Computed properties of ScZnBi (I4/mmm)

ScZnBi was built from TiZnBi (I4/mmm) by replacing Ti by Sc.

Structure relaxed by r2SCAN in the program VASP. Relaxed separately: PBEsol (VASP) and the machine-learned potential PET-MAD-S 1.6.

Computing times, on virtual CPUs of a shared Intel Xeon server
Method | k-points | One run
r2SCAN (VASP) | 9×9×9 | 3.7 min on 6 CPUs
PBEsol (VASP) | 9×9×9 | 2 min on 2 CPUs
r2SCAN-L (VASP) | 9×9×9 | 4.1 min on 12 CPUs
PET-MAD-S 1.6 | n/a | under 1 s on 1 CPU
One run is the wall time to compute the 6-atom cell from scratch, at fixed geometry with those k-points, plus any analysis of its bands, orbitals and charges, which differs between methods.

The density of states is a broadened average over interpolated bands, and can be 20% or more from the value at the Fermi level itself.

Method | Formation energy (eV/atom) | Volume per atom (Å³) | Bulk modulus (GPa) | Density of states at E_F (states/eV per atom)
r2SCAN | −0.366 | 23.36 | n/a | 0.73
PBEsol | −0.342 | 22.42 | n/a | 0.76
PET-MAD-S 1.6 | −0.408 | 23.08 | 59 | n/a

It has no band gap in r2SCAN, and the states at the Fermi level are mainly Sc d.

At 0 K, PET-MAD-S 1.6 finds no imaginary vibration in a supercell of 24 atoms.

The crystal is tetragonal (I4/mmm). Its primitive cell in fractional coordinates:
a, b, c = 4.538, 4.538, 7.525 Å; α, β, γ = 107.55°, 72.45°, 90°
Sc 0.5 0 0
Sc 0 0.5 0
Zn 0.138 0.862 0.724
Zn 0.862 0.138 0.276
Bi 0.3458 0.6542 0.3083
Bi 0.6542 0.3458 0.6917